Relaxed structures: Zr2Zn3Al3

In Zr2Zn3Al3, one Zr atom in 8 was replaced by Sc, Ti or Hf. All runs used one cell of 32 atoms, in which the atoms and the lattice relaxed.

Zr2Zn3Al3 (Pmmm), relaxed in HSE06:
{"group": "Pmmm", "cell": {"a": 4.061, "b": 4.099, "c": 8.078}, "sites": [["Al", "1b", 0.5, 0, 0], ["Al", "1d", 0.5, 0, 0.5], ["Al", "1g", 0, 0.5, 0.5], ["Zn", "1e", 0, 0.5, 0], ["Zn", "2t", 0.5, 0.5, 0.2473], ["Zr", "2q", 0, 0, 0.2524]]}

Zr2Zn3Al3 (Pmmm), relaxed in HISS:
{"group": "Pmmm", "cell": {"a": 4.052, "b": 4.087, "c": 8.062}, "sites": [["Al", "1b", 0.5, 0, 0], ["Al", "1d", 0.5, 0, 0.5], ["Al", "1g", 0, 0.5, 0.5], ["Zn", "1e", 0, 0.5, 0], ["Zn", "2t", 0.5, 0.5, 0.2474], ["Zr", "2q", 0, 0, 0.2523]]}

Sc substituting for Zr in Zr2Zn3Al3 (Pmmm), 1 in 8, relaxed in r2SCAN:
{"group": "Fmm2", "cell": {"a": 8.152, "b": 16.202, "c": 16.106}, "sites": [["Al", "8b", 0.25, 0.25, 0.2502], ["Al", "8c", 0, 0.1248, 0.4998], ["Al", "8c", 0, 0.1248, 0.2501], ["Al", "8c", 0, 0.125, 0.7501], ["Al", "8c", 0, 0.1254, 0.0001], ["Al", "8d", 0.25, 0, 0.25], ["Sc", "4a", 0, 0, 0.8751], ["Zn", "8b", 0.25, 0.25, 0.0001], ["Zn", "8d", 0.2494, 0, 0.9998], ["Zn", "16e", 0.2489, 0.1246, 0.8758], ["Zn", "16e", 0.2499, 0.1251, 0.1239], ["Zr", "4a", 0, 0, 0.1249], ["Zr", "4a", 0, 0, 0.3742], ["Zr", "4a", 0, 0, 0.6264], ["Zr", "8c", 0, 0.2497, 0.8744], ["Zr", "8c", 0, 0.2499, 0.6257]]}

Sc substituting for Zr in Zr2Zn3Al3 (Pmmm), 1 in 8, relaxed in PBEsol:
{"group": "Fmm2", "cell": {"a": 8.103, "b": 16.114, "c": 16.009}, "sites": [["Al", "8b", 0.25, 0.25, 0.2502], ["Al", "8c", 0, 0.1248, 0.4998], ["Al", "8c", 0, 0.1248, 0.2501], ["Al", "8c", 0, 0.125, 0.7502], ["Al", "8c", 0, 0.1253, 0], ["Al", "8d", 0.2499, 0, 0.75], ["Sc", "4a", 0, 0, 0.8751], ["Zn", "8b", 0.25, 0.25, 0], ["Zn", "8d", 0.2494, 0, 0.9998], ["Zn", "16e", 0.2489, 0.1246, 0.8762], ["Zn", "16e", 0.2499, 0.125, 0.1235], ["Zr", "4a", 0, 0, 0.125], ["Zr", "4a", 0, 0, 0.3743], ["Zr", "4a", 0, 0, 0.6263], ["Zr", "8c", 0, 0.2498, 0.8745], ["Zr", "8c", 0, 0.2499, 0.6256]]}

Sc substituting for Zr in Zr2Zn3Al3 (Pmmm), 1 in 8, relaxed in HSE06:
{"group": "Fmm2", "cell": {"a": 8.206, "b": 16.253, "c": 16.154}, "sites": [["Al", "8b", 0.25, 0.25, 0.2501], ["Al", "8c", 0, 0.1248, 0.2501], ["Al", "8c", 0, 0.1248, 0.4998], ["Al", "8c", 0, 0.1252, 0.7499], ["Al", "8c", 0, 0.1256, 0.0004], ["Al", "8d", 0.2493, 0, 0.2497], ["Sc", "4a", 0, 0, 0.8746], ["Zn", "8b", 0.25, 0.25, 0.0001], ["Zn", "8d", 0.25, 0, 0.0001], ["Zn", "16e", 0.2495, 0.1249, 0.876], ["Zn", "16e", 0.2499, 0.1251, 0.1237], ["Zr", "4a", 0, 0, 0.1251], ["Zr", "4a", 0, 0, 0.3737], ["Zr", "4a", 0, 0, 0.6272], ["Zr", "8c", 0, 0.2494, 0.8739], ["Zr", "8c", 0, 0.2499, 0.6262]]}

Sc substituting for Zr in Zr2Zn3Al3 (Pmmm), 1 in 8, relaxed in HISS:
{"group": "Fmm2", "cell": {"a": 8.181, "b": 16.216, "c": 16.122}, "sites": [["Al", "8b", 0.25, 0.25, 0.2501], ["Al", "8c", 0, 0.1248, 0.2501], ["Al", "8c", 0, 0.1249, 0.4998], ["Al", "8c", 0, 0.1252, 0.75], ["Al", "8c", 0, 0.1256, 0.0003], ["Al", "8d", 0.2493, 0, 0.2497], ["Sc", "4a", 0, 0, 0.8747], ["Zn", "8b", 0.25, 0.25, 0.0001], ["Zn", "8d", 0.25, 0, 0.0001], ["Zn", "16e", 0.2495, 0.1249, 0.876], ["Zn", "16e", 0.2499, 0.1251, 0.1237], ["Zr", "4a", 0, 0, 0.125], ["Zr", "4a", 0, 0, 0.3738], ["Zr", "4a", 0, 0, 0.6272], ["Zr", "8c", 0, 0.2494, 0.874], ["Zr", "8c", 0, 0.2499, 0.6261]]}

Ti substituting for Zr in Zr2Zn3Al3 (Pmmm), 1 in 8, relaxed in r2SCAN:
{"group": "Fmm2", "cell": {"a": 8.117, "b": 16.139, "c": 16.036}, "sites": [["Al", "8b", 0.25, 0.25, 0.2502], ["Al", "8c", 0, 0.1227, 0.9978], ["Al", "8c", 0, 0.1235, 0.7521], ["Al", "8c", 0, 0.1247, 0.2502], ["Al", "8c", 0, 0.1248, 0.5], ["Al", "8d", 0.2465, 0, 0.7521], ["Ti", "4a", 0, 0, 0.8735], ["Zn", "8b", 0.25, 0.25, 0.4998], ["Zn", "8d", 0.2456, 0, 0.9978], ["Zn", "16e", 0.2457, 0.123, 0.876], ["Zn", "16e", 0.2499, 0.1247, 0.624], ["Zr", "4a", 0, 0, 0.1266], ["Zr", "4a", 0, 0, 0.3745], ["Zr", "4a", 0, 0, 0.625], ["Zr", "8c", 0, 0.2489, 0.3745], ["Zr", "8c", 0, 0.2498, 0.1257]]}

Ti substituting for Zr in Zr2Zn3Al3 (Pmmm), 1 in 8, relaxed in PBEsol:
{"group": "Fmm2", "cell": {"a": 8.068, "b": 16.056, "c": 15.942}, "sites": [["Al", "8b", 0.25, 0.25, 0.2498], ["Al", "8c", 0, 0.1228, 0.002], ["Al", "8c", 0, 0.1236, 0.248], ["Al", "8c", 0, 0.1248, 0.7498], ["Al", "8c", 0, 0.1248, 0.5], ["Al", "8d", 0.2466, 0, 0.248], ["Ti", "4a", 0, 0, 0.1264], ["Zn", "8b", 0.25, 0.25, 0.0002], ["Zn", "8d", 0.2458, 0, 0.0021], ["Zn", "16e", 0.2459, 0.123, 0.1236], ["Zn", "16e", 0.25, 0.1248, 0.3764], ["Zr", "4a", 0, 0, 0.375], ["Zr", "4a", 0, 0, 0.6254], ["Zr", "4a", 0, 0, 0.8735], ["Zr", "8c", 0, 0.249, 0.6254], ["Zr", "8c", 0, 0.2498, 0.8744]]}

Ti substituting for Zr in Zr2Zn3Al3 (Pmmm), 1 in 8, relaxed in HSE06:
{"group": "Fmm2", "cell": {"a": 8.166, "b": 16.182, "c": 16.085}, "sites": [["Al", "8b", 0.25, 0.25, 0.2502], ["Al", "8c", 0, 0.1227, 0.9978], ["Al", "8c", 0, 0.1233, 0.7521], ["Al", "8c", 0, 0.1247, 0.5], ["Al", "8c", 0, 0.1248, 0.2502], ["Al", "8d", 0.2464, 0, 0.752], ["Ti", "4a", 0, 0, 0.873], ["Zn", "8b", 0.25, 0.25, 0.4998], ["Zn", "8d", 0.2458, 0, 0.998], ["Zn", "16e", 0.2459, 0.123, 0.8763], ["Zn", "16e", 0.25, 0.1247, 0.6237], ["Zr", "4a", 0, 0, 0.1272], ["Zr", "4a", 0, 0, 0.374], ["Zr", "4a", 0, 0, 0.6254], ["Zr", "8c", 0, 0.2489, 0.374], ["Zr", "8c", 0, 0.2499, 0.1262]]}

Ti substituting for Zr in Zr2Zn3Al3 (Pmmm), 1 in 8, relaxed in HISS:
{"group": "Fmm2", "cell": {"a": 8.142, "b": 16.14, "c": 16.048}, "sites": [["Al", "8b", 0.25, 0.25, 0.2502], ["Al", "8c", 0, 0.1224, 0.9976], ["Al", "8c", 0, 0.1231, 0.7524], ["Al", "8c", 0, 0.1247, 0.5], ["Al", "8c", 0, 0.1248, 0.2502], ["Al", "8d", 0.2462, 0, 0.7521], ["Ti", "4a", 0, 0, 0.873], ["Zn", "8b", 0.25, 0.25, 0.4998], ["Zn", "8d", 0.2457, 0, 0.9979], ["Zn", "16e", 0.2459, 0.123, 0.8763], ["Zn", "16e", 0.2499, 0.1247, 0.6237], ["Zr", "4a", 0, 0, 0.1272], ["Zr", "4a", 0, 0, 0.374], ["Zr", "4a", 0, 0, 0.6252], ["Zr", "8c", 0, 0.2489, 0.374], ["Zr", "8c", 0, 0.2498, 0.1262]]}

Hf substituting for Zr in Zr2Zn3Al3 (Pmmm), 1 in 8, relaxed in r2SCAN:
{"group": "Fmm2", "cell": {"a": 8.14, "b": 16.188, "c": 16.094}, "sites": [["Al", "8b", 0.25, 0.25, 0.2501], ["Al", "8c", 0, 0.1248, 0.9998], ["Al", "8c", 0, 0.1248, 0.7503], ["Al", "8c", 0, 0.1249, 0.4999], ["Al", "8c", 0, 0.1249, 0.2501], ["Al", "8d", 0.2494, 0, 0.7503], ["Hf", "4a", 0, 0, 0.8744], ["Zn", "8b", 0.25, 0.25, 0.4999], ["Zn", "8d", 0.249, 0, 0.9995], ["Zn", "16e", 0.249, 0.1245, 0.876], ["Zn", "16e", 0.25, 0.1249, 0.6239], ["Zr", "4a", 0, 0, 0.1259], ["Zr", "4a", 0, 0, 0.3743], ["Zr", "4a", 0, 0, 0.6255], ["Zr", "8c", 0, 0.2497, 0.3743], ["Zr", "8c", 0, 0.25, 0.6257]]}

Hf substituting for Zr in Zr2Zn3Al3 (Pmmm), 1 in 8, relaxed in PBEsol:
{"group": "Fmm2", "cell": {"a": 8.09, "b": 16.106, "c": 16.0}, "sites": [["Al", "8b", 0.25, 0.25, 0.2499], ["Al", "8c", 0, 0.1248, 0.2498], ["Al", "8c", 0, 0.1249, 0.0001], ["Al", "8c", 0, 0.1249, 0.5001], ["Al", "8c", 0, 0.1249, 0.7499], ["Al", "8d", 0.2495, 0, 0.2498], ["Hf", "4a", 0, 0, 0.1255], ["Zn", "8b", 0.25, 0.25, 0.0001], ["Zn", "8d", 0.2492, 0, 0.0004], ["Zn", "16e", 0.2491, 0.1246, 0.1236], ["Zn", "16e", 0.25, 0.125, 0.3764], ["Zr", "4a", 0, 0, 0.3745], ["Zr", "4a", 0, 0, 0.6256], ["Zr", "4a", 0, 0, 0.8742], ["Zr", "8c", 0, 0.2498, 0.6256], ["Zr", "8c", 0, 0.25, 0.3743]]}

Hf substituting for Zr in Zr2Zn3Al3 (Pmmm), 1 in 8, relaxed in HSE06:
{"group": "Fmm2", "cell": {"a": 8.19, "b": 16.237, "c": 16.149}, "sites": [["Al", "8b", 0.25, 0.25, 0.2501], ["Al", "8c", 0, 0.1249, 0.7501], ["Al", "8c", 0, 0.1249, 0.4999], ["Al", "8c", 0, 0.1249, 0.9999], ["Al", "8c", 0, 0.1249, 0.2501], ["Al", "8d", 0.2497, 0, 0.7501], ["Hf", "4a", 0, 0, 0.8739], ["Zn", "8b", 0.25, 0.25, 0.5], ["Zn", "8d", 0.2494, 0, 0.9997], ["Zn", "16e", 0.2494, 0.1247, 0.8763], ["Zn", "16e", 0.25, 0.125, 0.1237], ["Zr", "4a", 0, 0, 0.1263], ["Zr", "4a", 0, 0, 0.3738], ["Zr", "4a", 0, 0, 0.6261], ["Zr", "8c", 0, 0.2499, 0.3738], ["Zr", "8c", 0, 0.25, 0.6262]]}

Hf substituting for Zr in Zr2Zn3Al3 (Pmmm), 1 in 8, relaxed in HISS:
{"group": "Fmm2", "cell": {"a": 8.165, "b": 16.197, "c": 16.114}, "sites": [["Al", "8b", 0.25, 0.25, 0.2501], ["Al", "8c", 0, 0.1249, 0.7502], ["Al", "8c", 0, 0.1249, 0.9999], ["Al", "8c", 0, 0.1249, 0.4999], ["Al", "8c", 0, 0.1249, 0.2501], ["Al", "8d", 0.2497, 0, 0.7502], ["Hf", "4a", 0, 0, 0.8739], ["Zn", "8b", 0.25, 0.25, 0.4999], ["Zn", "8d", 0.2494, 0, 0.9997], ["Zn", "16e", 0.2493, 0.1247, 0.8763], ["Zn", "16e", 0.25, 0.125, 0.1237], ["Zr", "4a", 0, 0, 0.1263], ["Zr", "4a", 0, 0, 0.3739], ["Zr", "4a", 0, 0, 0.626], ["Zr", "8c", 0, 0.2498, 0.3739], ["Zr", "8c", 0, 0.25, 0.6262]]}
